Crystal record: TaNbW2Al12 (Pmmm)

TaNbW2Al12 was derived from TaNbMo2Al12 (Pmmm; itself made from NbMoAl6 by substitution) by replacing Mo by W.

Method
r2SCAN: meta-GGA DFT (VASP), gave the structure
PBEsol: plane-wave DFT (VASP), relaxed for itself
PET-OMat-S: machine-learned potential, relaxed for itself

Computing times, on virtual CPUs of a shared Intel Xeon server
Method | k-points | One run
r2SCAN (VASP) | 8×4×4 | not given
r2SCAN (GPAW) | 8×4×4 | 3.1 min on 8 CPUs
PBEsol (VASP) | 8×4×4 | not given
LAK (VASP) | 8×4×4 | not given
PET-OMat-S | n/a | under 1 s on 1 CPU
One run is the wall time to compute the 16-atom cell from scratch, at fixed geometry with those k-points, plus any analysis of its bands, orbitals and charges, which differs between methods.

The density of states is a broadened average over interpolated bands, and can be 20% or more from the value at the Fermi level itself.

Structure
The crystal is orthorhombic (Pmmm). Its primitive cell in POSCAR format:
TaNbW2Al12
1.0
3.8044 0 0
0 7.6661 0
0 0 8.3726
Al Nb W Ta
12 1 2 1
Direct
0.5 0.5 0
0 0.7493 0.5
0.5 0.7512 0.7539
0 0.5 0.2431
0 0.5 0.7569
0.5 0.7512 0.2461
0.5 0 0
0 0.2507 0.5
0.5 0.2488 0.7539
0 0 0.2488
0 0 0.7512
0.5 0.2488 0.2461
0.5 0.5 0.5
0 0.759 0
0 0.241 0
0.5 0 0.5

Properties
Property | Method and value
Formation energy (eV/atom) | r2SCAN gives −0.288, PBEsol gives −0.243, PET-OMat-S gives −0.256
Volume per atom (Å³) | r2SCAN gives 15.26, PBEsol gives 15.25, PET-OMat-S gives 15.59
Bulk modulus (GPa) | PET-OMat-S gives 131
Density of states within 0.4 eV of E_F (states/eV per atom) | r2SCAN gives 0.37, PBEsol gives 0.41

It has no band gap in r2SCAN.

Stability
At 0 K, PET-OMat-S finds a vibration that is very soft or unstable.